Relaxed structures: Sr

Biaxial strain was applied to pure Sr in the (111) plane. Positive strain is tensile. The atoms and the rest of the lattice relaxed, so that the only stress is the imposed one.

Sr (Im-3m), relaxed in optB88-vdW (CP2K):
{"group": "Im-3m", "cell": {"a": 4.688}, "sites": [["Sr", "2a", 0, 0, 0]]}

Sr (Im-3m), -1.5% biaxial strain in the (111) plane, relaxed in r2SCAN (VASP):
{"group": "R-3m", "cell": {"a": 6.703, "c": 4.182}, "sites": [["Sr", "3a", 0, 0, 0]]}

Sr (Im-3m), -1.5% biaxial strain in the (111) plane, relaxed in PBEsol (GPAW):
{"group": "R-3m", "cell": {"a": 6.512, "c": 4.06}, "sites": [["Sr", "3a", 0, 0, 0]]}

Sr (Im-3m), -1.5% biaxial strain in the (111) plane, relaxed in LDA (Quantum ESPRESSO):
{"group": "R-3m", "cell": {"a": 6.362, "c": 3.968}, "sites": [["Sr", "3a", 0, 0, 0]]}

Sr (Im-3m), -1.5% biaxial strain in the (111) plane, relaxed in r2SCAN+rVV10 (VASP):
{"group": "R-3m", "cell": {"a": 6.669, "c": 4.161}, "sites": [["Sr", "3a", 0, 0, 0]]}

Sr (Im-3m), -1.5% biaxial strain in the (111) plane, relaxed in optB88-vdW (CP2K):
{"group": "R-3m", "cell": {"a": 6.53, "c": 4.07}, "sites": [["Sr", "3a", 0, 0, 0]]}

Sr (Im-3m), -0.75% biaxial strain in the (111) plane, relaxed in r2SCAN (VASP):
{"group": "R-3m", "cell": {"a": 6.754, "c": 4.175}, "sites": [["Sr", "3a", 0, 0, 0]]}

Sr (Im-3m), -0.75% biaxial strain in the (111) plane, relaxed in PBEsol (GPAW):
{"group": "R-3m", "cell": {"a": 6.561, "c": 4.054}, "sites": [["Sr", "3a", 0, 0, 0]]}

Sr (Im-3m), -0.75% biaxial strain in the (111) plane, relaxed in LDA (Quantum ESPRESSO):
{"group": "R-3m", "cell": {"a": 6.411, "c": 3.962}, "sites": [["Sr", "3a", 0, 0, 0]]}

Sr (Im-3m), -0.75% biaxial strain in the (111) plane, relaxed in r2SCAN+rVV10 (VASP):
{"group": "R-3m", "cell": {"a": 6.72, "c": 4.153}, "sites": [["Sr", "3a", 0, 0, 0]]}

Sr (Im-3m), -0.75% biaxial strain in the (111) plane, relaxed in optB88-vdW (CP2K):
{"group": "R-3m", "cell": {"a": 6.58, "c": 4.065}, "sites": [["Sr", "3a", 0, 0, 0]]}

Sr (Im-3m), +0.75% biaxial strain in the (111) plane, relaxed in r2SCAN (VASP):
{"group": "R-3m", "cell": {"a": 6.856, "c": 4.16}, "sites": [["Sr", "3a", 0, 0, 0]]}

Sr (Im-3m), +0.75% biaxial strain in the (111) plane, relaxed in PBEsol (GPAW):
{"group": "R-3m", "cell": {"a": 6.66, "c": 4.044}, "sites": [["Sr", "3a", 0, 0, 0]]}

Sr (Im-3m), +0.75% biaxial strain in the (111) plane, relaxed in LDA (Quantum ESPRESSO):
{"group": "R-3m", "cell": {"a": 6.508, "c": 3.95}, "sites": [["Sr", "3a", 0, 0, 0]]}

Sr (Im-3m), +0.75% biaxial strain in the (111) plane, relaxed in r2SCAN+rVV10 (VASP):
{"group": "R-3m", "cell": {"a": 6.822, "c": 4.138}, "sites": [["Sr", "3a", 0, 0, 0]]}

Sr (Im-3m), +0.75% biaxial strain in the (111) plane, relaxed in optB88-vdW (CP2K):
{"group": "R-3m", "cell": {"a": 6.679, "c": 4.056}, "sites": [["Sr", "3a", 0, 0, 0]]}

Sr (Im-3m), +1.5% biaxial strain in the (111) plane, relaxed in r2SCAN (VASP):
{"group": "R-3m", "cell": {"a": 6.907, "c": 4.152}, "sites": [["Sr", "3a", 0, 0, 0]]}

Sr (Im-3m), +1.5% biaxial strain in the (111) plane, relaxed in PBEsol (GPAW):
{"group": "R-3m", "cell": {"a": 6.71, "c": 4.04}, "sites": [["Sr", "3a", 0, 0, 0]]}

Sr (Im-3m), +1.5% biaxial strain in the (111) plane, relaxed in LDA (Quantum ESPRESSO):
{"group": "R-3m", "cell": {"a": 6.556, "c": 3.946}, "sites": [["Sr", "3a", 0, 0, 0]]}

Sr (Im-3m), +1.5% biaxial strain in the (111) plane, relaxed in r2SCAN+rVV10 (VASP):
{"group": "R-3m", "cell": {"a": 6.873, "c": 4.132}, "sites": [["Sr", "3a", 0, 0, 0]]}

Sr (Im-3m), +1.5% biaxial strain in the (111) plane, relaxed in optB88-vdW (CP2K):
{"group": "R-3m", "cell": {"a": 6.729, "c": 4.052}, "sites": [["Sr", "3a", 0, 0, 0]]}

Sr (Im-3m), +1.5% biaxial strain in the (111) plane, other dimensions held, relaxed in r2SCAN (VASP):
{"group": "R-3m", "cell": {"a": 6.907, "c": 4.167}, "sites": [["Sr", "3a", 0, 0, 0]]}

Sr (Im-3m), +1.5% biaxial strain in the (111) plane, other dimensions held, relaxed in PBEsol (GPAW):
{"group": "R-3m", "cell": {"a": 6.71, "c": 4.048}, "sites": [["Sr", "3a", 0, 0, 0]]}

Sr (Im-3m), +1.5% biaxial strain in the (111) plane, other dimensions held, relaxed in LDA (Quantum ESPRESSO):
{"group": "R-3m", "cell": {"a": 6.556, "c": 3.956}, "sites": [["Sr", "3a", 0, 0, 0]]}

Sr (Im-3m), +1.5% biaxial strain in the (111) plane, other dimensions held, relaxed in r2SCAN+rVV10 (VASP):
{"group": "R-3m", "cell": {"a": 6.873, "c": 4.146}, "sites": [["Sr", "3a", 0, 0, 0]]}

Sr (Im-3m), +1.5% biaxial strain in the (111) plane, other dimensions held, relaxed in optB88-vdW (CP2K):
{"group": "R-3m", "cell": {"a": 6.729, "c": 4.06}, "sites": [["Sr", "3a", 0, 0, 0]]}
